Crystal record: Hf2CoSn (P21/m)

The starting structure is a calculated one from the Alexandria database (agm003631084).

The geometry is from r2SCAN (our DFT code, 500 eV cutoff) under symmetry constraints. Single-point runs followed with the hybrid HSE06 (our DFT code) and the hybrid HSEsol+SOC (our DFT code). Values from PBEsol (our DFT code) follow a separate relaxation.

Computing times, on virtual CPUs of a shared Intel Xeon server
Method | k-points | One run
r2SCAN (our DFT code) | 7×10×5 | 5.1 min on 2 CPUs
r2SCAN (GPAW) | 7×10×5 | not given
PBEsol (our DFT code) | 7×10×5 | 2 min on 2 CPUs
r2SCAN (our DFT code, second run) | 7×10×5 | 4.3 min on 1 CPU
HSE06 (our DFT code) | 7×10×5 | 2.7 min on 12 CPUs
HSEsol+SOC (our DFT code) | 7×10×5 | 14 min on 16 CPUs
One run is the wall time to compute the 8-atom cell from scratch, at fixed geometry with those k-points, plus any analysis of its bands, orbitals and charges, which differs between methods.

The properties listed below are for a state with no moment on Co. HSE06 tends to make a metal's bands too wide and its moments too large, so a GGA is often nearer to measurement. HSEsol+SOC tends to make a metal's bands too wide and its moments too large, so a GGA is often nearer to measurement. HSEsol is HSE06's screened hybrid on PBEsol in place of PBE. The density of states is a broadened average over interpolated bands, and can be 20% or more from the value at the Fermi level itself.

{"space_group": "P21/m (No. 11)", "abc_angstrom": [5.703, 3.682, 7.742], "angles": [90, 107.1, 90], "sites": [["Co", "2e", 0.888, 0.25, 0.2068], ["Sn", "2e", 0.3893, 0.25, 0.7079], ["Hf", "2e", 0.1539, 0.75, 0.394], ["Hf", "2e", 0.234, 0.25, 0.0477]]}

At 0 K, PBEsol finds no imaginary vibration at the zone centre.

Property | Method and value
Formation energy (eV/atom) | r2SCAN gives −0.332, PBEsol gives −0.404
Volume per atom (Å³) | r2SCAN gives 19.43, PBEsol gives 18.98
Density of states at E_F (states/eV per atom) | r2SCAN gives 0.70, HSE06 gives 0.52, PBEsol gives 0.85, HSEsol+SOC gives 0.53
Highest phonon at Γ (cm⁻¹) | PBEsol gives 224

It has no band gap in r2SCAN, and the states at the Fermi level are mainly Hf d and Co d. It has none in HSE06 or HSEsol+SOC either.